Relaxed structures: MoSeTe

The amount of As in MoSeTe was varied, by putting it in place of one Se atom in cells of 24 and 12 atoms. In each cell the atoms and the lattice relaxed.

MoSeTe (P-6m2), relaxed in LDA (Quantum ESPRESSO):
{"group": "P-6m2", "cell": {"a": 3.364, "c": 13.239}, "sites": [["Mo", "1b", 0, 0, 0.5], ["Mo", "1e", "2/3", "1/3", 0], ["Se", "2g", 0, 0, 0.1223], ["Te", "2i", "2/3", "1/3", 0.36]]}

As substituting for Se in MoSeTe (P-6m2), 12.5% As, relaxed in rev-vdW-DF2 (VASP):
{"group": "P3m1", "cell": {"a": 6.855, "c": 13.27}, "sites": [["As", "1a", 0, 0, 0.8746], ["Mo", "1a", 0, 0, 0.503], ["Mo", "1b", "1/3", "2/3", 0.9957], ["Mo", "3d", 0.3336, 0.1668, 0.9967], ["Mo", "3d", 0.5004, 0.0008, 0.5035], ["Se", "1a", 0, 0, 0.1193], ["Se", "3d", 0.0023, 0.5012, 0.1198], ["Se", "3d", 0.5005, 0.001, 0.8746], ["Te", "1b", "1/3", "2/3", 0.3636], ["Te", "1b", "1/3", "2/3", 0.6424], ["Te", "3d", 0.3318, 0.1659, 0.6431], ["Te", "3d", 0.3336, 0.1668, 0.3629]]}

As substituting for Se in MoSeTe (P-6m2), 12.5% As, relaxed in LDA (Quantum ESPRESSO):
{"group": "P3m1", "cell": {"a": 6.749, "c": 12.981}, "sites": [["As", "1a", 0, 0, 0.8725], ["Mo", "1a", 0, 0, 0.5031], ["Mo", "1b", "1/3", "2/3", 0.9955], ["Mo", "3d", 0.3337, 0.1668, 0.9965], ["Mo", "3d", 0.5005, 0.001, 0.5037], ["Se", "1a", 0, 0, 0.1201], ["Se", "3d", 0.0022, 0.5011, 0.1207], ["Se", "3d", 0.5005, 0.0011, 0.8735], ["Te", "1b", "1/3", "2/3", 0.3614], ["Te", "1b", "1/3", "2/3", 0.645], ["Te", "3d", 0.3316, 0.1658, 0.6458], ["Te", "3d", 0.3336, 0.1668, 0.3606]]}

As substituting for Se in MoSeTe (P-6m2), 25% As, spin-polarized, relaxed in rev-vdW-DF2 (VASP):
12
Lattice="3.4216 0 0 -1.7108 2.9632 0 0 0 26.5057" pbc="T T T"
Mo 0 0 0.026
Se 0 1.975 1.665
Te 0 0 4.916
Mo 0 1.975 6.776
Te 0 0 8.643
As 0 1.975 11.573
Mo 0 0 13.21
Se 0 1.975 14.828
Te 0 0 17.891
Mo 0 1.975 19.748
Te 0 0 21.61
Se 0 1.975 24.894

As substituting for Se in MoSeTe (P-6m2), 25% As, spin-polarized, relaxed in LDA (Quantum ESPRESSO):
12
Lattice="3.3682 0 0 -1.6841 2.9169 0 0 0 25.9428" pbc="T T T"
Mo 0 0 0.011
Se 0 1.945 1.629
Te 0 0 4.781
Mo 0 1.945 6.634
Te 0 0 8.501
As 0 1.945 11.32
Mo 0 0 12.94
Se 0 1.945 14.532
Te 0 0 17.482
Mo 0 1.945 19.333
Te 0 0 21.187
Se 0 1.945 24.336
